Relaxed structures: SrCaIr4Ge4

Biaxial strain was applied to SrCaIr4Ge4 in the (001) plane. Positive strain is tensile. Indices refer to the conventional cell of the ordered crystal (Cmmm). On the tetragonal axes of the simpler crystal in which Ca and Sr aren't told apart, (001) is of the type {110}. The atoms and the rest of the lattice relaxed, so that the only stress is the imposed one.

SrCaIr4Ge4 (Cmmm), relaxed in BEEF-vdW (VASP):
{"group": "Cmmm", "cell": {"a": 5.981, "b": 10.661, "c": 5.982}, "sites": [["Ca", "2a", 0, 0, 0], ["Ge", "4i", 0, 0.3743, 0], ["Ge", "4j", 0, 0.1283, 0.5], ["Ir", "8m", 0.25, 0.25, 0.2476], ["Sr", "2c", 0, 0.5, 0.5]]}

SrCaIr4Ge4 (Cmmm), relaxed in SCAN (VASP):
{"group": "Cmmm", "cell": {"a": 5.868, "b": 10.476, "c": 5.872}, "sites": [["Ca", "2a", 0, 0, 0], ["Ge", "4i", 0, 0.3731, 0], ["Ge", "4j", 0, 0.13, 0.5], ["Ir", "8m", 0.25, 0.25, 0.2471], ["Sr", "2c", 0, 0.5, 0.5]]}

SrCaIr4Ge4 (Cmmm), relaxed in HISS (our DFT code):
{"group": "Cmmm", "cell": {"a": 5.883, "b": 10.466, "c": 5.886}, "sites": [["Ca", "2a", 0, 0, 0], ["Ge", "4i", 0, 0.3729, 0], ["Ge", "4j", 0, 0.13, 0.5], ["Ir", "8m", 0.25, 0.25, 0.2475], ["Sr", "2c", 0, 0.5, 0.5]]}

SrCaIr4Ge4 (Cmmm), relaxed in optB88-vdW (SIESTA):
{"group": "Cmmm", "cell": {"a": 5.985, "b": 10.62, "c": 5.985}, "sites": [["Ca", "2a", 0, 0, 0], ["Ge", "4i", 0, 0.3759, 0], ["Ge", "4j", 0, 0.1269, 0.5], ["Ir", "8m", 0.25, 0.25, 0.2472], ["Sr", "2c", 0, 0.5, 0.5]]}

SrCaIr4Ge4 (Cmmm), +0.5% biaxial strain in the (001) plane, relaxed in r2SCAN (our DFT code):
{"group": "Cmmm", "cell": {"a": 5.94, "b": 10.611, "c": 5.898}, "sites": [["Ca", "2a", 0, 0, 0], ["Ge", "4i", 0, 0.373, 0], ["Ge", "4j", 0, 0.1298, 0.5], ["Ir", "8m", 0.25, 0.25, 0.2475], ["Sr", "2c", 0, 0.5, 0.5]]}

SrCaIr4Ge4 (Cmmm), +0.5% biaxial strain in the (001) plane, relaxed in PBEsol (our DFT code):
{"group": "Cmmm", "cell": {"a": 5.905, "b": 10.541, "c": 5.863}, "sites": [["Ca", "2a", 0, 0, 0], ["Ge", "4i", 0, 0.3749, 0], ["Ge", "4j", 0, 0.1279, 0.5], ["Ir", "8m", 0.25, 0.25, 0.2474], ["Sr", "2c", 0, 0.5, 0.5]]}

SrCaIr4Ge4 (Cmmm), +0.5% biaxial strain in the (001) plane, relaxed in BEEF-vdW (VASP):
{"group": "Cmmm", "cell": {"a": 6.011, "b": 10.715, "c": 5.969}, "sites": [["Ca", "2a", 0, 0, 0], ["Ge", "4i", 0, 0.3737, 0], ["Ge", "4j", 0, 0.1288, 0.5], ["Ir", "8m", 0.25, 0.25, 0.2477], ["Sr", "2c", 0, 0.5, 0.5]]}

SrCaIr4Ge4 (Cmmm), +0.5% biaxial strain in the (001) plane, relaxed in SCAN (VASP):
{"group": "Cmmm", "cell": {"a": 5.898, "b": 10.528, "c": 5.858}, "sites": [["Ca", "2a", 0, 0, 0], ["Ge", "4i", 0, 0.3725, 0], ["Ge", "4j", 0, 0.1304, 0.5], ["Ir", "8m", 0.25, 0.25, 0.2472], ["Sr", "2c", 0, 0.5, 0.5]]}

SrCaIr4Ge4 (Cmmm), +0.5% biaxial strain in the (001) plane, relaxed in optB88-vdW (SIESTA):
{"group": "Cmmm", "cell": {"a": 6.015, "b": 10.674, "c": 5.971}, "sites": [["Ca", "2a", 0, 0, 0], ["Ge", "4i", 0, 0.3752, 0], ["Ge", "4j", 0, 0.1272, 0.5], ["Ir", "8m", 0.25, 0.25, 0.2474], ["Sr", "2c", 0, 0.5, 0.5]]}

SrCaIr4Ge4 (Cmmm), +1% biaxial strain in the (001) plane, relaxed in r2SCAN (our DFT code):
{"group": "Cmmm", "cell": {"a": 5.969, "b": 10.664, "c": 5.885}, "sites": [["Ca", "2a", 0, 0, 0], ["Ge", "4i", 0, 0.3724, 0], ["Ge", "4j", 0, 0.1303, 0.5], ["Ir", "8m", 0.25, 0.25, 0.2476], ["Sr", "2c", 0, 0.5, 0.5]]}

SrCaIr4Ge4 (Cmmm), +1% biaxial strain in the (001) plane, relaxed in PBEsol (our DFT code):
{"group": "Cmmm", "cell": {"a": 5.935, "b": 10.593, "c": 5.849}, "sites": [["Ca", "2a", 0, 0, 0], ["Ge", "4i", 0, 0.3743, 0], ["Ge", "4j", 0, 0.1284, 0.5], ["Ir", "8m", 0.25, 0.25, 0.2475], ["Sr", "2c", 0, 0.5, 0.5]]}

SrCaIr4Ge4 (Cmmm), +1% biaxial strain in the (001) plane, relaxed in BEEF-vdW (VASP):
{"group": "Cmmm", "cell": {"a": 6.041, "b": 10.768, "c": 5.956}, "sites": [["Ca", "2a", 0, 0, 0], ["Ge", "4i", 0, 0.3731, 0], ["Ge", "4j", 0, 0.1293, 0.5], ["Ir", "8m", 0.25, 0.25, 0.2478], ["Sr", "2c", 0, 0.5, 0.5]]}

SrCaIr4Ge4 (Cmmm), +1% biaxial strain in the (001) plane, relaxed in SCAN (VASP):
{"group": "Cmmm", "cell": {"a": 5.927, "b": 10.58, "c": 5.844}, "sites": [["Ca", "2a", 0, 0, 0], ["Ge", "4i", 0, 0.3719, 0], ["Ge", "4j", 0, 0.1309, 0.5], ["Ir", "8m", 0.25, 0.25, 0.2473], ["Sr", "2c", 0, 0.5, 0.5]]}

SrCaIr4Ge4 (Cmmm), +1% biaxial strain in the (001) plane, relaxed in optB88-vdW (SIESTA):
{"group": "Cmmm", "cell": {"a": 6.045, "b": 10.727, "c": 5.956}, "sites": [["Ca", "2a", 0, 0, 0], ["Ge", "4i", 0, 0.3749, 0], ["Ge", "4j", 0, 0.1277, 0.5], ["Ir", "8m", 0.25, 0.25, 0.2473], ["Sr", "2c", 0, 0.5, 0.5]]}

SrCaIr4Ge4 (Cmmm), +1.5% biaxial strain in the (001) plane, relaxed in r2SCAN (our DFT code):
{"group": "Cmmm", "cell": {"a": 5.999, "b": 10.717, "c": 5.873}, "sites": [["Ca", "2a", 0, 0, 0], ["Ge", "4i", 0, 0.3717, 0], ["Ge", "4j", 0, 0.1308, 0.5], ["Ir", "8m", 0.25, 0.25, 0.2477], ["Sr", "2c", 0, 0.5, 0.5]]}

SrCaIr4Ge4 (Cmmm), +1.5% biaxial strain in the (001) plane, relaxed in PBEsol (our DFT code):
{"group": "Cmmm", "cell": {"a": 5.964, "b": 10.646, "c": 5.836}, "sites": [["Ca", "2a", 0, 0, 0], ["Ge", "4i", 0, 0.3737, 0], ["Ge", "4j", 0, 0.1289, 0.5], ["Ir", "8m", 0.25, 0.25, 0.2476], ["Sr", "2c", 0, 0.5, 0.5]]}

SrCaIr4Ge4 (Cmmm), +1.5% biaxial strain in the (001) plane, relaxed in BEEF-vdW (VASP):
{"group": "Cmmm", "cell": {"a": 6.071, "b": 10.821, "c": 5.943}, "sites": [["Ca", "2a", 0, 0, 0], ["Ge", "4i", 0, 0.3724, 0], ["Ge", "4j", 0, 0.1298, 0.5], ["Ir", "8m", 0.25, 0.25, 0.2479], ["Sr", "2c", 0, 0.5, 0.5]]}

SrCaIr4Ge4 (Cmmm), +1.5% biaxial strain in the (001) plane, relaxed in SCAN (VASP):
{"group": "Cmmm", "cell": {"a": 5.956, "b": 10.633, "c": 5.83}, "sites": [["Ca", "2a", 0, 0, 0], ["Ge", "4i", 0, 0.3712, 0], ["Ge", "4j", 0, 0.1314, 0.5], ["Ir", "8m", 0.25, 0.25, 0.2474], ["Sr", "2c", 0, 0.5, 0.5]]}

SrCaIr4Ge4 (Cmmm), +1.5% biaxial strain in the (001) plane, relaxed in HSE06 (our DFT code):
{"group": "Cmmm", "cell": {"a": 5.988, "b": 10.69, "c": 5.866}, "sites": [["Ca", "2a", 0, 0, 0], ["Ge", "4i", 0, 0.3714, 0], ["Ge", "4j", 0, 0.1312, 0.5], ["Ir", "8m", 0.25, 0.25, 0.2477], ["Sr", "2c", 0, 0.5, 0.5]]}

SrCaIr4Ge4 (Cmmm), +1.5% biaxial strain in the (001) plane, relaxed in HISS (our DFT code):
{"group": "Cmmm", "cell": {"a": 5.972, "b": 10.624, "c": 5.851}, "sites": [["Ca", "2a", 0, 0, 0], ["Ge", "4i", 0, 0.3709, 0], ["Ge", "4j", 0, 0.1316, 0.5], ["Ir", "8m", 0.25, 0.25, 0.2478], ["Sr", "2c", 0, 0.5, 0.5]]}

SrCaIr4Ge4 (Cmmm), +1.5% biaxial strain in the (001) plane, relaxed in optB88-vdW (SIESTA):
{"group": "Cmmm", "cell": {"a": 6.075, "b": 10.78, "c": 5.943}, "sites": [["Ca", "2a", 0, 0, 0], ["Ge", "4i", 0, 0.3741, 0], ["Ge", "4j", 0, 0.1281, 0.5], ["Ir", "8m", 0.25, 0.25, 0.2475], ["Sr", "2c", 0, 0.5, 0.5]]}

SrCaIr4Ge4 (Cmmm), +1.5% biaxial strain in the (001) plane, other dimensions held, relaxed in r2SCAN (our DFT code):
{"group": "Cmmm", "cell": {"a": 5.999, "b": 10.717, "c": 5.912}, "sites": [["Ca", "2a", 0, 0, 0], ["Ge", "4i", 0, 0.3714, 0], ["Ge", "4j", 0, 0.1313, 0.5], ["Ir", "8m", 0.25, 0.25, 0.2476], ["Sr", "2c", 0, 0.5, 0.5]]}

SrCaIr4Ge4 (Cmmm), +1.5% biaxial strain in the (001) plane, other dimensions held, relaxed in PBEsol (our DFT code):
{"group": "Cmmm", "cell": {"a": 5.964, "b": 10.646, "c": 5.877}, "sites": [["Ca", "2a", 0, 0, 0], ["Ge", "4i", 0, 0.3734, 0], ["Ge", "4j", 0, 0.1294, 0.5], ["Ir", "8m", 0.25, 0.25, 0.2475], ["Sr", "2c", 0, 0.5, 0.5]]}

SrCaIr4Ge4 (Cmmm), +1.5% biaxial strain in the (001) plane, other dimensions held, relaxed in BEEF-vdW (VASP):
{"group": "Cmmm", "cell": {"a": 6.071, "b": 10.821, "c": 5.982}, "sites": [["Ca", "2a", 0, 0, 0], ["Ge", "4i", 0, 0.3721, 0], ["Ge", "4j", 0, 0.1302, 0.5], ["Ir", "8m", 0.25, 0.25, 0.2478], ["Sr", "2c", 0, 0.5, 0.5]]}

SrCaIr4Ge4 (Cmmm), +1.5% biaxial strain in the (001) plane, other dimensions held, relaxed in SCAN (VASP):
{"group": "Cmmm", "cell": {"a": 5.956, "b": 10.633, "c": 5.872}, "sites": [["Ca", "2a", 0, 0, 0], ["Ge", "4i", 0, 0.3708, 0], ["Ge", "4j", 0, 0.1319, 0.5], ["Ir", "8m", 0.25, 0.25, 0.2473], ["Sr", "2c", 0, 0.5, 0.5]]}

SrCaIr4Ge4 (Cmmm), +1.5% biaxial strain in the (001) plane, other dimensions held, relaxed in optB88-vdW (SIESTA):
{"group": "Cmmm", "cell": {"a": 6.075, "b": 10.78, "c": 5.985}, "sites": [["Ca", "2a", 0, 0, 0], ["Ge", "4i", 0, 0.3738, 0], ["Ge", "4j", 0, 0.1285, 0.5], ["Ir", "8m", 0.25, 0.25, 0.2476], ["Sr", "2c", 0, 0.5, 0.5]]}
